Relaxed structures: HfZrN2

Films of HfZrN2 with (010) faces were cut to different thicknesses. Each has the bulk's composition, and bare surfaces. Indices refer to the conventional cell of the ordered crystal (C2/m). On the hexagonal axes of the simpler crystal in which Zr and Hf aren't told apart, (010) is of the type {11-20}. The in-plane lattice was held at the bulk's, and all atoms relaxed.

HfZrN2 (C2/m), relaxed in PBE:
{"group": "C2/m", "cell": {"a": 12.248, "b": 3.176, "c": 5.503, "beta": 116.69}, "sites": [["Hf", "4i", 0.1246, 0, 0.7916], ["N", "2a", 0, 0, 0], ["N", "2d", 0, 0.5, 0.5], ["N", "4i", 0.249, 0.5, 0.7551], ["Zr", "4i", 0.1255, 0.5, 0.2917]]}

The (010) surface of HfZrN2 (C2/m), 4.8 Å film, relaxed in PBE:
24
Lattice="10.9432 0.001 0 -0.0007 5.5026 0 0 0 16.1763" pbc="T T F"
Hf 4.113 1.208 6.6
Zr 9.566 1.213 6.573
N 2.716 2.707 6.61
N 0 2.751 6.626
N 5.471 2.752 6.6
N 8.226 2.796 6.61
Zr 1.376 4.291 6.573
Hf 6.829 4.296 6.6
N 0 0 8.088
N 2.746 0.022 8.088
N 5.472 0.001 8.088
Hf 1.362 1.763 8.088
Zr 6.847 1.776 8.088
Zr 4.095 3.728 8.088
Hf 9.58 3.741 8.088
N 8.196 5.482 8.088
Hf 4.113 1.208 9.576
Zr 9.566 1.213 9.603
N 2.716 2.707 9.566
N 0 2.751 9.55
N 5.471 2.752 9.577
N 8.226 2.796 9.566
Zr 1.376 4.291 9.603
Hf 6.829 4.296 9.576

The (010) surface of HfZrN2 (C2/m), 6.4 Å film, relaxed in PBE:
32
Lattice="10.9432 0.001 0 -0.0007 5.5026 0 0 0 17.7644" pbc="T T F"
Zr 9.555 1.207 6.547
Zr 1.388 4.297 6.547
Hf 4.123 1.183 6.615
Hf 6.819 4.321 6.615
N 2.726 2.713 6.675
N 0 2.751 6.671
N 5.471 2.752 6.682
N 8.217 2.791 6.675
N 0 0 7.899
N 2.744 0.021 7.942
N 8.199 5.482 7.942
N 5.472 0.001 7.983
Hf 1.359 1.775 8.086
Zr 6.848 1.793 8.119
Zr 4.095 3.711 8.119
Hf 9.583 3.729 8.086
Zr 9.567 0.96 9.645
Zr 1.376 4.543 9.645
Hf 4.112 0.977 9.678
Hf 6.831 4.527 9.678
N 2.727 2.73 9.822
N 0 2.751 9.782
N 8.215 2.773 9.822
N 5.471 2.752 9.865
N 0 0 11.082
N 2.745 0.039 11.089
N 5.472 0.001 11.094
Hf 1.348 1.569 11.149
Hf 9.595 3.934 11.149
N 8.197 5.465 11.089
Zr 6.86 1.546 11.218
Zr 4.083 3.957 11.218

The (010) surface of HfZrN2 (C2/m), 7.9 Å film, relaxed in PBE:
40
Lattice="10.9432 0.001 0 -0.0007 5.5026 0 0 0 19.3525" pbc="T T F"
Hf 4.119 1.178 6.598
Zr 9.561 1.197 6.555
N 5.471 2.752 6.643
Zr 1.381 4.306 6.555
Hf 6.824 4.326 6.598
N 2.714 2.701 6.651
N 0 2.751 6.666
N 8.229 2.803 6.651
N 0 0 7.974
N 2.742 0.022 7.998
N 5.472 0.001 8.017
N 8.2 5.481 7.998
Hf 1.36 1.795 8.093
Zr 6.849 1.812 8.091
Zr 4.093 3.692 8.091
Hf 9.582 3.708 8.093
Hf 4.107 0.942 9.676
Zr 9.573 0.945 9.676
N 2.725 2.714 9.676
N 0 2.751 9.676
N 5.471 2.752 9.676
N 8.218 2.79 9.676
Zr 1.369 4.559 9.676
Hf 6.836 4.562 9.676
N 5.472 0.001 11.335
Hf 1.36 1.795 11.259
Zr 6.849 1.812 11.261
Zr 4.093 3.692 11.261
Hf 9.582 3.708 11.259
N 0 0 11.379
N 2.742 0.022 11.354
N 8.2 5.481 11.354
N 2.714 2.701 12.701
N 0 2.751 12.687
N 5.471 2.752 12.709
N 8.229 2.803 12.701
Hf 4.119 1.178 12.754
Zr 9.561 1.197 12.798
Zr 1.381 4.306 12.798
Hf 6.824 4.326 12.754
